RuIrPtNiAl4 (Pmmm)

RuIrPtNiAl4 was derived from RuPt2NiAl4 (Pmmm; itself made from PtAl by substitution) by replacing 50% of the Pt by Ir in an ordered pattern.

How was it computed?
We optimised the atoms and lattice with plane-wave PBEsol in our DFT code, keeping the symmetry. For comparison we relaxed it with the machine-learned potential PET-OMat-S, r2SCAN (our DFT code) and PBE (VASP).

Computing times, on virtual CPUs of a shared Intel Xeon (Granite Rapids) server
Method | k-points | One run
PBEsol (our DFT code) | 11×6×6 | 69 s on 1 CPU
PBE (VASP) | 11×6×6 | not given
r2SCAN (our DFT code) | 11×6×6 | 3.4 min on 1 CPU
PET-OMat-S | n/a | under 1 s on 1 CPU
One run is the wall time to compute the 8-atom cell from scratch, at fixed geometry with those k-points, plus any analysis of its bands, orbitals and charges, which differs between methods.

The density of states is a broadened average over interpolated bands, and can be 20% or more from the value at the Fermi level itself. The properties listed below are for a state with no moment on Ni.

Where are the atoms?
The crystal is orthorhombic (Pmmm). Its primitive cell in extended XYZ format, in Å:
8
Lattice="3.022 0 0 0 5.9563 0 0 0 5.8119" pbc="T T T"
Al 0 4.555 4.403
Al 0 4.555 1.408
Al 0 1.402 4.403
Al 0 1.402 1.408
Ni 1.511 0 0
Ru 1.511 0 2.906
Ir 1.511 2.978 0
Pt 1.511 2.978 2.906

What does the calculation predict?
Property | Method and value
Formation energy (eV/atom) | PBEsol gives −0.835, PET-OMat-S gives −0.838, PBE gives −0.833
Volume per atom (Å³) | PBEsol gives 13.08, PET-OMat-S gives 13.44, r2SCAN gives 13.13, PBE gives 13.46
Bulk modulus (GPa) | PBEsol gives 212, PET-OMat-S gives 191, r2SCAN gives 215
Density of states within 0.4 eV of E_F (states/eV per atom) | PBEsol gives 0.32, r2SCAN gives 0.30, PBE gives 0.34
Shear modulus (GPa) | PBEsol gives 92, PET-OMat-S gives 85, r2SCAN gives 100
Debye temperature from elasticity (K) | PBEsol gives 421, PET-OMat-S gives 406, r2SCAN gives 439

It has no band gap in PBEsol.

What is known of its stability?
At 0 K, PBEsol finds no imaginary vibration at the zone centre.